Relaxed structures: Ge

The amount of Ga in Ge was varied, by putting it in place of one Ge atom (site 2 of 2) in cells of 32 and 8 atoms. In each cell the atoms and the lattice relaxed.

Ge (P63/mmc), relaxed in PBE+D3(BJ) (VASP):
{"group": "P6_3/mmc", "cell": {"a": 4.041, "c": 13.246}, "sites": [["Ge", "4e", 0, 0, 0.0932], ["Ge", "4f", "1/3", "2/3", 0.1559]]}

Ga substituting for Ge (site 2 of 2) in Ge (P63/mmc), 3.12% Ga, relaxed in r2SCAN (VASP):
{"group": "P3m1", "cell": {"a": 7.999, "c": 13.161}, "sites": [["Ga", "1a", 0, 0, 0.3428], ["Ge", "1a", 0, 0, 0.1579], ["Ge", "1b", "1/3", "2/3", 0.0942], ["Ge", "1b", "1/3", "2/3", 0.4057], ["Ge", "1b", "1/3", "2/3", 0.592], ["Ge", "1b", "1/3", "2/3", 0.9076], ["Ge", "1c", "2/3", "1/3", 0.6574], ["Ge", "1c", "2/3", "1/3", 0.8437], ["Ge", "3d", 0.1665, 0.333, 0.6556], ["Ge", "3d", 0.1667, 0.3335, 0.8436], ["Ge", "3d", 0.3291, 0.1646, 0.4069], ["Ge", "3d", 0.3315, 0.1657, 0.0926], ["Ge", "3d", 0.3339, 0.167, 0.9069], ["Ge", "3d", 0.3351, 0.1676, 0.592], ["Ge", "3d", 0.5006, 0.0012, 0.157], ["Ge", "3d", 0.5018, 0.0036, 0.3451]]}

Ga substituting for Ge (site 2 of 2) in Ge (P63/mmc), 3.12% Ga, relaxed in PBEsol (GPAW):
{"group": "P3m1", "cell": {"a": 8.017, "c": 13.18}, "sites": [["Ga", "1a", 0, 0, 0.3424], ["Ge", "1a", 0, 0, 0.1573], ["Ge", "1b", "1/3", "2/3", 0.0946], ["Ge", "1b", "1/3", "2/3", 0.4053], ["Ge", "1b", "1/3", "2/3", 0.5918], ["Ge", "1b", "1/3", "2/3", 0.9079], ["Ge", "1c", "2/3", "1/3", 0.6573], ["Ge", "1c", "2/3", "1/3", 0.8436], ["Ge", "3d", 0.1666, 0.3331, 0.6557], ["Ge", "3d", 0.1668, 0.3336, 0.8438], ["Ge", "3d", 0.329, 0.1645, 0.4069], ["Ge", "3d", 0.3316, 0.1658, 0.0924], ["Ge", "3d", 0.3341, 0.1671, 0.9068], ["Ge", "3d", 0.3351, 0.1676, 0.5921], ["Ge", "3d", 0.5007, 0.0014, 0.157], ["Ge", "3d", 0.5019, 0.0039, 0.3452]]}

Ga substituting for Ge (site 2 of 2) in Ge (P63/mmc), 3.12% Ga, relaxed in PBE+D3(BJ) (VASP):
{"group": "P3m1", "cell": {"a": 8.062, "c": 13.261}, "sites": [["Ga", "1a", 0, 0, 0.3424], ["Ge", "1a", 0, 0, 0.158], ["Ge", "1b", "1/3", "2/3", 0.0946], ["Ge", "1b", "1/3", "2/3", 0.4053], ["Ge", "1b", "1/3", "2/3", 0.5917], ["Ge", "1b", "1/3", "2/3", 0.908], ["Ge", "1c", "2/3", "1/3", 0.6571], ["Ge", "1c", "2/3", "1/3", 0.8436], ["Ge", "3d", 0.1665, 0.3331, 0.6557], ["Ge", "3d", 0.1668, 0.3336, 0.8437], ["Ge", "3d", 0.328, 0.164, 0.4067], ["Ge", "3d", 0.3314, 0.1657, 0.0925], ["Ge", "3d", 0.334, 0.167, 0.9069], ["Ge", "3d", 0.335, 0.1675, 0.592], ["Ge", "3d", 0.5007, 0.0014, 0.157], ["Ge", "3d", 0.502, 0.004, 0.3453]]}

Ga substituting for Ge (site 2 of 2) in Ge (P63/mmc), 12.5% Ga, relaxed in r2SCAN (VASP):
8
Lattice="3.9901 0 0 -1.995 3.4555 0 0 0 13.2874" pbc="T T T"
Ge 0 0 1.223
Ge 0 2.304 2.074
Ga 0 2.304 4.547
Ge 0 0 5.443
Ge 0 0 7.872
Ge 1.995 1.152 8.73
Ge 1.995 1.152 11.212
Ge 0 0 12.048

Ga substituting for Ge (site 2 of 2) in Ge (P63/mmc), 12.5% Ga, relaxed in PBEsol (GPAW):
8
Lattice="3.9977 0 0 -1.9989 3.4621 0 0 0 13.3191" pbc="T T T"
Ge 0 0 1.225
Ge 0 2.308 2.075
Ga 0 2.308 4.556
Ge 0 0 5.458
Ge 0 0 7.893
Ge 1.999 1.154 8.753
Ge 1.999 1.154 11.239
Ge 0 0 12.078

Ga substituting for Ge (site 2 of 2) in Ge (P63/mmc), 12.5% Ga, relaxed in PBE+D3(BJ) (VASP):
8
Lattice="4.0191 0 0 -2.0095 3.4806 0 0 0 13.3805" pbc="T T T"
Ge 0 0 1.236
Ge 0 2.32 2.095
Ga 0 2.32 4.581
Ge 0 0 5.471
Ge 0 0 7.922
Ge 2.01 1.16 8.79
Ge 2.01 1.16 11.291
Ge 0 0 12.136
